Computed properties of W2Si3C5 (I-4m2)

The starting structure is that of SiC (F-43m), with 2/5 of the Si replaced by W in one ordered arrangement.

We optimised the atoms and lattice with plane-wave r2SCAN in VASP, keeping the symmetry. For comparison we relaxed it with PBEsol (VASP) and the machine-learned potential PET-OMAD-S.

Computing times, on virtual CPUs of a shared Intel Xeon server
Method | k-points | One run
r2SCAN (VASP) | 9×9×9 | 4.2 min on 1 CPU
PBEsol (VASP) | 9×9×9 | 2 min on 1 CPU
r2SCAN+rVV10 (VASP) | 9×9×9 | 4.4 min on 1 CPU
PET-OMAD-S | n/a | under 1 s on 1 CPU
One run is the wall time to compute the 10-atom cell from scratch, at fixed geometry with those k-points, plus any analysis of its bands, orbitals and charges, which differs between methods.

The formation energy's elemental references include diamond-cubic C. The density of states is a broadened average over interpolated bands, and can be 20% or more from the value at the Fermi level itself. A review of the runs doubts the density of states, as the average over energy may be far from the value at the Fermi level itself, and can even change the other way.

The crystal is tetragonal (I-4m2). Its primitive cell in POSCAR format:
W2Si3C5
1.0
0 -3.1474 0
-3.1474 0 0
1.5737 -1.5737 -11.5318
C Si W
5 3 2
Direct
0.7965 0.2035 0.4071
0.2035 0.7965 0.5929
0.6109 0.3891 0.7782
0 0 0
0.3891 0.6109 0.2218
0.1566 0.3434 0.6869
0.3434 0.1566 0.3131
0.75 0.75 0.5
0.5526 0.9474 0.8948
0.9474 0.5526 0.1052

Property | Method and value
Formation energy (eV/atom) | r2SCAN gives 0.124, PBEsol gives 0.193, PET-OMAD-S gives 0.172
Volume per atom (Å³) | r2SCAN gives 11.42, PBEsol gives 11.36, PET-OMAD-S gives 11.32
Bulk modulus (GPa) | PET-OMAD-S gives 229
Density of states at E_F (states/eV per atom) | r2SCAN gives 0.31, PBEsol gives 0.33

It has no band gap in r2SCAN, and the states at the Fermi level are mainly W d. With 12×12×12 k-points in place of 9×9×9, r2SCAN gives a density of states at E_F of 0.34 states/eV per atom.

At 0 K, PET-OMAD-S finds it unstable, with imaginary vibration in a supercell of 40 atoms (down to 47i cm⁻¹). In r2SCAN it is unstable against its elements.